Relaxed structures: Sn5HgSe6

In Sn5HgSe6, a fraction x of the Sn atoms was replaced by Pb. Every composition used one cell of 12 atoms with 5 of these sites, and the atoms and the lattice relaxed.

Sn4PbHgSe6 (C2/m), relaxed in PBEsol (VASP):
{"group": "C2/m", "cell": {"a": 7.232, "b": 12.621, "c": 7.267, "beta": 109.29}, "sites": [["Hg", "2a", 0, 0, 0], ["Pb", "2d", 0, 0.5, 0.5], ["Se", "4i", 0.2412, 0, 0.7539], ["Se", "8j", 0.2459, 0.1692, 0.2466], ["Sn", "4g", 0, 0.3353, 0], ["Sn", "4h", 0, 0.168, 0.5]]}

Sn2Pb3HgSe6 (C2/m), unstable to distortion according to a learned potential, relaxed in r2SCAN (VASP):
{"group": "C2/m", "cell": {"a": 7.453, "b": 12.751, "c": 7.489, "beta": 109.74}, "sites": [["Hg", "2a", 0, 0, 0], ["Pb", "2d", 0, 0.5, 0.5], ["Pb", "4g", 0, 0.3331, 0], ["Se", "4i", 0.2333, 0, 0.7358], ["Se", "8j", 0.2364, 0.1619, 0.2425], ["Sn", "4h", 0, 0.164, 0.5]]}

Sn2Pb3HgSe6 (C2/m), unstable to distortion according to a learned potential, relaxed in PBEsol (VASP):
{"group": "C2/m", "cell": {"a": 7.333, "b": 12.66, "c": 7.355, "beta": 109.53}, "sites": [["Hg", "2a", 0, 0, 0], ["Pb", "2d", 0, 0.5, 0.5], ["Pb", "4g", 0, 0.3356, 0], ["Se", "4i", 0.2325, 0, 0.7429], ["Se", "8j", 0.2405, 0.1641, 0.2473], ["Sn", "4h", 0, 0.1686, 0.5]]}

SnPb4HgSe6 (C2), unstable to distortion according to a learned potential, relaxed in PBEsol (VASP):
{"group": "C2", "cell": {"a": 7.365, "b": 12.716, "c": 7.398, "beta": 109.69}, "sites": [["Hg", "2a", 0, 0.0077, 0], ["Pb", "2a", 0, 0.3344, 0], ["Pb", "2a", 0, 0.6652, 0], ["Pb", "2b", 0, 0.1709, 0.5], ["Pb", "2b", 0, 0.4988, 0.5], ["Se", "4c", 0.2337, 0.8381, 0.2409], ["Se", "4c", 0.2358, 0.9951, 0.7446], ["Se", "4c", 0.2445, 0.1613, 0.2447], ["Sn", "2b", 0, 0.834, 0.5]]}

Pb5HgSe6 (C2/m), relaxed in r2SCAN (VASP):
{"group": "C2/m", "cell": {"a": 7.501, "b": 12.902, "c": 7.534, "beta": 109.88}, "sites": [["Hg", "2a", 0, 0, 0], ["Pb", "2d", 0, 0.5, 0.5], ["Pb", "4g", 0, 0.333, 0], ["Pb", "4h", 0, 0.1661, 0.5], ["Se", "4i", 0.2417, 0, 0.7458], ["Se", "8j", 0.2377, 0.1595, 0.2384]]}
